Relaxed structures: Cd2Zn5Te7

One point defect at a time was put into Cd2Zn5Te7: Cd vacancy (site 1 of 2); Te vacancy (site 4 of 7). The perfect cell has 42 atoms. Its lattice was held, and the atoms relaxed.

A neutral Cd vacancy (site 1 of 2) in Cd2Zn5Te7 (R3m), 42-atom cell, relaxed in r2SCAN:
41
Lattice="0 7.6262 0 -6.6045 -3.8131 0 0 -2.5421 25.3529" pbc="T T T"
Te -4.399 -2.538 0.698
Te -2.201 1.267 0.695
Te -0.004 5.088 0.698
Cd -4.402 2.543 1.85
Cd -0.001 2.543 1.85
Cd -2.201 -1.269 1.873
Te -2.201 -1.267 4.711
Te -4.403 2.546 4.686
Te 0 2.546 4.686
Zn -6.596 -3.804 5.574
Zn -4.412 0.009 5.574
Zn -2.201 3.807 5.575
Te -6.593 -3.803 8.227
Te -4.414 0.01 8.227
Te -2.201 3.805 8.227
Zn -4.397 -2.535 9.14
Zn -2.201 1.268 9.139
Zn -0.006 5.091 9.14
Te -2.201 0.97 11.748
Te -4.142 -2.388 11.751
Te -0.261 5.238 11.751
Cd -4.401 2.545 12.621
Cd -0.002 2.545 12.621
Te -2.201 -1.277 15.39
Te -4.403 2.538 15.507
Te 0 2.538 15.507
Zn -4.346 -0.038 16.298
Zn -0.057 -0.038 16.298
Zn -2.201 3.875 16.3
Te -4.4 -0.006 19.001
Te -0.003 -0.006 19.001
Te -2.201 3.811 19.004
Zn -4.403 -2.546 19.844
Zn -2.201 1.265 19.844
Zn 0 5.08 19.844
Te -4.405 -2.545 22.529
Te -6.602 1.269 22.529
Te -2.201 1.269 22.529
Zn -2.201 -1.275 23.381
Zn -4.401 2.541 23.385
Zn -0.002 2.541 23.385

A neutral Cd vacancy (site 1 of 2) in Cd2Zn5Te7 (R3m), 42-atom cell, relaxed in PBEsol:
41
Lattice="0 7.5653 0 -6.5517 -3.7826 0 0 -2.5218 25.1082" pbc="T T T"
Te -4.363 -2.518 0.698
Te -2.184 1.256 0.695
Te -0.005 5.047 0.698
Cd -4.367 2.522 1.84
Cd 0 2.523 1.84
Cd -2.184 -1.258 1.867
Te -2.184 -1.26 4.68
Te -4.368 2.522 4.65
Te 0 2.522 4.65
Zn -6.542 -3.776 5.535
Zn -4.377 0.006 5.536
Zn -2.184 3.773 5.535
Te -6.538 -3.773 8.172
Te -4.382 0.009 8.172
Te -2.184 3.768 8.171
Zn -4.358 -2.515 9.08
Zn -2.184 1.252 9.079
Zn -0.01 5.05 9.08
Te -4.067 -2.346 11.674
Te -2.184 0.914 11.673
Te -0.301 5.219 11.674
Cd -4.366 2.524 12.474
Cd -0.001 2.524 12.474
Te -2.184 -1.263 15.168
Te -4.368 2.519 15.34
Te 0 2.519 15.34
Zn -4.305 -0.038 16.112
Zn -0.063 -0.038 16.112
Zn -2.184 3.852 16.112
Te -4.364 -0.005 18.796
Te -0.005 -0.005 18.796
Te -2.184 3.786 18.796
Zn -4.369 -2.524 19.636
Zn -6.551 1.259 19.636
Zn -2.184 1.26 19.636
Te -4.37 -2.523 22.304
Te -6.55 1.26 22.304
Te -2.184 1.26 22.304
Zn -2.184 -1.263 23.153
Zn -4.366 2.522 23.157
Zn -0.002 2.522 23.157

A neutral Te vacancy (site 4 of 7) in Cd2Zn5Te7 (R3m), 42-atom cell, relaxed in r2SCAN:
41
Lattice="0 7.6262 0 -6.6045 -3.8131 0 0 -2.5421 25.3529" pbc="T T T"
Te -4.404 -2.543 0.714
Te -2.2 1.27 0.714
Te 0 5.085 0.712
Cd -2.202 -1.272 1.853
Cd -4.403 2.541 1.853
Cd 0 2.544 1.853
Te -2.196 -1.274 4.71
Te -4.408 2.539 4.71
Te 0 2.549 4.71
Zn -4.391 -0.006 5.57
Zn 0 0.015 5.569
Zn -2.214 3.807 5.57
Te -4.369 -0.019 8.257
Te 0 0.039 8.256
Te -2.235 3.794 8.257
Zn 0 5.085 8.594
Zn -4.403 -2.541 9.267
Zn -2.201 1.272 9.266
Te -4.403 -2.543 11.855
Te -2.202 1.271 11.855
Cd -1.601 -1.618 12.609
Cd -5.002 2.195 12.609
Cd 0 3.233 12.609
Te -2.185 -1.281 15.464
Te -4.419 2.532 15.464
Te 0 2.561 15.464
Zn -4.418 0.008 16.33
Zn 0 -0.017 16.33
Zn -2.187 3.821 16.33
Te -4.394 -0.005 19.009
Te 0 0.01 19.009
Te -2.211 3.808 19.01
Zn 0 5.084 19.846
Zn -4.403 -2.542 19.87
Zn -2.202 1.271 19.87
Te -4.403 -2.542 22.548
Te -2.202 1.271 22.548
Te 0 5.084 22.533
Zn -2.199 -1.273 23.391
Zn -4.405 2.54 23.391
Zn 0 2.545 23.389

A neutral Te vacancy (site 4 of 7) in Cd2Zn5Te7 (R3m), 42-atom cell, relaxed in PBEsol:
41
Lattice="0 7.5653 0 -6.5517 -3.7826 0 0 -2.5218 25.1082" pbc="T T T"
Te -4.369 -2.522 0.713
Te -2.182 1.26 0.713
Te 0 5.045 0.712
Cd -2.184 -1.262 1.844
Cd -4.367 2.521 1.844
Cd 0 2.524 1.845
Te -2.18 -1.263 4.67
Te -4.371 2.52 4.67
Te 0 2.527 4.67
Zn -4.36 -0.004 5.525
Zn 0 0.009 5.524
Zn -2.192 3.778 5.526
Te -4.33 -0.022 8.191
Te 0 0.044 8.19
Te -2.222 3.761 8.191
Zn 0 5.044 8.572
Zn -4.368 -2.522 9.183
Zn -2.184 1.261 9.183
Te -4.368 -2.523 11.762
Te -2.185 1.259 11.762
Cd -1.584 -1.609 12.468
Cd -4.97 2.173 12.468
Cd -0.001 3.212 12.469
Te -2.166 -1.271 15.293
Te -4.386 2.511 15.292
Te 0 2.543 15.294
Zn -4.379 0.007 16.154
Zn 0 -0.013 16.154
Zn -2.173 3.79 16.154
Te -4.357 -0.006 18.813
Te 0 0.012 18.812
Te -2.194 3.777 18.812
Zn 0 5.044 19.642
Zn -4.368 -2.522 19.672
Zn -2.184 1.261 19.672
Te -4.367 -2.521 22.329
Te -2.184 1.262 22.329
Te 0 5.045 22.309
Zn -2.18 -1.262 23.167
Zn -4.371 2.521 23.167
Zn 0 2.526 23.166
